Hexagonal RbSc2TlSe4 from first principles

RbSc2TlSe4 was derived from RbY2TlSe4 (P-6m2) by replacing Y by Sc.

Method
HSE06: hybrid DFT (VASP), gave the structure
r2SCAN: meta-GGA DFT (VASP), relaxed for itself
PET-OMAD-S: machine-learned potential, relaxed for itself

Computing times, on virtual CPUs of a shared Intel Xeon server
Method | k-points | One run
HSE06 (VASP) | 4×4×1 | 8.1 min on 2 CPUs
r2SCAN (VASP) | 7×7×2 | 4.4 min on 1 CPU
rMS-RPBEl (VASP) | 7×7×2 | 4.9 min on 1 CPU
rSCAN (VASP) | 7×7×2 | 8.1 min on 2 CPUs
HSE12s (VASP) | 4×4×1 | 6.5 min on 2 CPUs
PET-OMAD-S | n/a | under 1 s on 1 CPU
One run is the wall time to compute the 8-atom cell from scratch, at fixed geometry with those k-points, plus any analysis of its bands, orbitals and charges, which differs between methods. Semilocal runs correct the energies, forces and stresses of HSE06 (VASP) and HSE12s (VASP) for a coarse k-mesh, and a single run's time leaves them out.

Spin-orbit coupling is left out of the properties listed below, though the crystal holds Tl. The HSE06 k-mesh is coarse, which can put its gap about 0.05 eV off.

Properties
Property | HSE06 | r2SCAN | PET-OMAD-S
Band gap (eV) | 1.92 | 1.47 | n/a
Formation energy (eV/atom) | −1.619 | −1.661 | −1.427
Volume per atom (Å³) | 26.87 | 26.88 | 25.74
Bulk modulus (GPa) | n/a | n/a | 44
Harmonic-mean electron mass (m_e) | 0.772 | 0.843 | n/a
Harmonic-mean hole mass (m_e) | 0.58 | 0.60 | n/a

In HSE06 the gap is indirect; the conduction edge is mainly Sc d. PBEsol in the program VASP disagrees on the band gap, giving 0.94 eV.

Stability
At 0 K, PET-OMAD-S finds no imaginary vibration in a supercell of 32 atoms.

Structure
{"space_group": "P-6m2 (No. 187)", "abc_angstrom": [3.985, 3.985, 15.625], "angles": [90, 90, 120], "sites": [["Se", "2i", 0.6667, 0.3333, 0.3486], ["Se", "2g", 0, 0, 0.1589], ["Rb", "1e", 0.6667, 0.3333, 0], ["Sc", "2h", 0.3333, 0.6667, 0.2537], ["Tl", "1b", 0, 0, 0.5]]}

Rb has 6 Se at 3.38 Å; Sc has 6 Se at 2.74 Å; Tl has 6 Se at 3.30 Å.